Relaxed structures: PtNiSi2

Biaxial strain was applied to PtNiSi2 in the (001) plane. Positive strain is tensile. Indices refer to the conventional cell of the ordered crystal (P21). The atoms and the rest of the lattice relaxed, so that the only stress is the imposed one.

PtNiSi2 (P21), relaxed in PBEsol (VASP):
{"group": "P2_1", "cell": {"a": 5.795, "b": 5.388, "c": 6.873, "beta": 90.29}, "sites": [["Ni", "2a", 0.0602, 0.5037, 0.7393], ["Ni", "2a", 0.4391, 0.4897, 0.4971], ["Pt", "2a", 0.0571, 0.5002, 0.2584], ["Pt", "2a", 0.4389, 0.5035, 0.9962], ["Si", "2a", 0.1549, 0.8267, 0.0089], ["Si", "2a", 0.1884, 0.8194, 0.4969], ["Si", "2a", 0.3296, 0.1659, 0.2667], ["Si", "2a", 0.3352, 0.191, 0.7353]]}

PtNiSi2 (P21), relaxed in TPSS (VASP):
{"group": "P2_1", "cell": {"a": 5.828, "b": 5.416, "c": 6.849, "beta": 90.36}, "sites": [["Ni", "2a", 0.0616, 0.5043, 0.7373], ["Ni", "2a", 0.4379, 0.4886, 0.4974], ["Pt", "2a", 0.0573, 0.5006, 0.2591], ["Pt", "2a", 0.4372, 0.5035, 0.9956], ["Si", "2a", 0.1557, 0.8288, 0.0099], ["Si", "2a", 0.191, 0.8207, 0.4971], ["Si", "2a", 0.3275, 0.1644, 0.2669], ["Si", "2a", 0.3348, 0.1892, 0.7345]]}

PtNiSi2 (P21), relaxed in PBE (SIESTA):
{"group": "P2_1", "cell": {"a": 5.886, "b": 5.464, "c": 6.919, "beta": 90.3}, "sites": [["Ni", "2a", 0.0593, 0.5034, 0.7379], ["Ni", "2a", 0.4398, 0.4895, 0.4969], ["Pt", "2a", 0.0564, 0.4998, 0.26], ["Pt", "2a", 0.4384, 0.5041, 0.9969], ["Si", "2a", 0.1543, 0.8263, 0.0092], ["Si", "2a", 0.1904, 0.8194, 0.4964], ["Si", "2a", 0.3289, 0.1656, 0.2663], ["Si", "2a", 0.3347, 0.192, 0.7348]]}

PtNiSi2 (P21), +1% biaxial strain in the (001) plane, relaxed in PBEsol (VASP):
{"group": "P2_1", "cell": {"a": 5.854, "b": 5.444, "c": 6.781, "beta": 90.35}, "sites": [["Ni", "2a", 0.0595, 0.503, 0.7383], ["Ni", "2a", 0.4402, 0.4905, 0.497], ["Pt", "2a", 0.0565, 0.4994, 0.2591], ["Pt", "2a", 0.4385, 0.5042, 0.9966], ["Si", "2a", 0.1577, 0.8257, 0.0093], ["Si", "2a", 0.1912, 0.8187, 0.4969], ["Si", "2a", 0.3265, 0.1667, 0.266], ["Si", "2a", 0.3322, 0.1918, 0.7353]]}

PtNiSi2 (P21), +1% biaxial strain in the (001) plane, relaxed in PBE (SIESTA):
{"group": "P2_1", "cell": {"a": 5.945, "b": 5.517, "c": 6.823, "beta": 90.35}, "sites": [["Ni", "2a", 0.0588, 0.5031, 0.7367], ["Ni", "2a", 0.4408, 0.4903, 0.4969], ["Pt", "2a", 0.0559, 0.4988, 0.2609], ["Pt", "2a", 0.4382, 0.5049, 0.9974], ["Si", "2a", 0.1568, 0.825, 0.0096], ["Si", "2a", 0.1933, 0.8188, 0.4963], ["Si", "2a", 0.3257, 0.1662, 0.2656], ["Si", "2a", 0.3315, 0.1929, 0.7349]]}

PtNiSi2 (P21), +2% biaxial strain in the (001) plane, relaxed in PBEsol (VASP):
{"group": "P2_1", "cell": {"a": 5.912, "b": 5.497, "c": 6.683, "beta": 90.4}, "sites": [["Ni", "2a", 0.059, 0.5024, 0.7368], ["Ni", "2a", 0.4414, 0.4913, 0.4971], ["Pt", "2a", 0.056, 0.4987, 0.2602], ["Pt", "2a", 0.4381, 0.505, 0.9967], ["Si", "2a", 0.1601, 0.8247, 0.0097], ["Si", "2a", 0.194, 0.8182, 0.4969], ["Si", "2a", 0.3234, 0.1675, 0.2653], ["Si", "2a", 0.3292, 0.1922, 0.7354]]}

PtNiSi2 (P21), +2% biaxial strain in the (001) plane, relaxed in PBE (SIESTA):
{"group": "P2_1", "cell": {"a": 6.004, "b": 5.572, "c": 6.713, "beta": 90.41}, "sites": [["Ni", "2a", 0.0583, 0.5023, 0.7348], ["Ni", "2a", 0.4422, 0.4913, 0.4967], ["Pt", "2a", 0.0553, 0.4981, 0.2625], ["Pt", "2a", 0.4376, 0.5057, 0.9979], ["Si", "2a", 0.1592, 0.8238, 0.0099], ["Si", "2a", 0.1964, 0.8182, 0.4964], ["Si", "2a", 0.3224, 0.1669, 0.2647], ["Si", "2a", 0.3282, 0.1937, 0.7348]]}

PtNiSi2 (P21), +3% biaxial strain in the (001) plane, relaxed in PBEsol (VASP):
{"group": "P2_1", "cell": {"a": 5.97, "b": 5.551, "c": 6.575, "beta": 90.45}, "sites": [["Ni", "2a", 0.0584, 0.5019, 0.7347], ["Ni", "2a", 0.4427, 0.4921, 0.4971], ["Pt", "2a", 0.0554, 0.498, 0.2616], ["Pt", "2a", 0.4375, 0.5056, 0.9966], ["Si", "2a", 0.1623, 0.8236, 0.0102], ["Si", "2a", 0.1968, 0.8175, 0.497], ["Si", "2a", 0.3204, 0.1685, 0.2648], ["Si", "2a", 0.3262, 0.1927, 0.7353]]}

PtNiSi2 (P21), +3% biaxial strain in the (001) plane, relaxed in TPSS (VASP):
{"group": "P2_1", "cell": {"a": 6.003, "b": 5.58, "c": 6.538, "beta": 90.52}, "sites": [["Ni", "2a", 0.0596, 0.5027, 0.7324], ["Ni", "2a", 0.4418, 0.491, 0.4978], ["Pt", "2a", 0.0558, 0.4988, 0.2623], ["Pt", "2a", 0.4362, 0.5057, 0.9949], ["Si", "2a", 0.1634, 0.8255, 0.0111], ["Si", "2a", 0.1997, 0.8185, 0.4976], ["Si", "2a", 0.3176, 0.1674, 0.2654], ["Si", "2a", 0.3253, 0.1904, 0.7346]]}

PtNiSi2 (P21), +3% biaxial strain in the (001) plane, relaxed in PBE (SIESTA):
{"group": "P2_1", "cell": {"a": 6.062, "b": 5.626, "c": 6.609, "beta": 90.47}, "sites": [["Ni", "2a", 0.0578, 0.5021, 0.7335], ["Ni", "2a", 0.4438, 0.492, 0.4961], ["Pt", "2a", 0.0549, 0.4973, 0.2635], ["Pt", "2a", 0.4375, 0.5063, 0.9983], ["Si", "2a", 0.1617, 0.8226, 0.0102], ["Si", "2a", 0.1989, 0.8173, 0.4966], ["Si", "2a", 0.3196, 0.1677, 0.2641], ["Si", "2a", 0.325, 0.1947, 0.7347]]}

PtNiSi2 (P21), +3% biaxial strain in the (001) plane, other dimensions held, relaxed in PBEsol (VASP):
{"group": "P2_1", "cell": {"a": 5.97, "b": 5.551, "c": 6.871, "beta": 90.3}, "sites": [["Ni", "2a", 0.0566, 0.4989, 0.7393], ["Ni", "2a", 0.4433, 0.4938, 0.4971], ["Pt", "2a", 0.0548, 0.4964, 0.2587], ["Pt", "2a", 0.4404, 0.5084, 0.9956], ["Si", "2a", 0.1594, 0.8225, 0.0088], ["Si", "2a", 0.1903, 0.8167, 0.4961], ["Si", "2a", 0.3251, 0.1691, 0.2654], ["Si", "2a", 0.3314, 0.1942, 0.737]]}

PtNiSi2 (P21), +3% biaxial strain in the (001) plane, other dimensions held, relaxed in PBE (SIESTA):
{"group": "P2_1", "cell": {"a": 6.062, "b": 5.626, "c": 6.92, "beta": 90.31}, "sites": [["Ni", "2a", 0.0559, 0.4984, 0.737], ["Ni", "2a", 0.444, 0.4935, 0.4966], ["Pt", "2a", 0.054, 0.4955, 0.2605], ["Pt", "2a", 0.4403, 0.5098, 0.9965], ["Si", "2a", 0.1581, 0.8217, 0.0093], ["Si", "2a", 0.1923, 0.8162, 0.4959], ["Si", "2a", 0.3247, 0.1689, 0.2653], ["Si", "2a", 0.3309, 0.196, 0.7364]]}
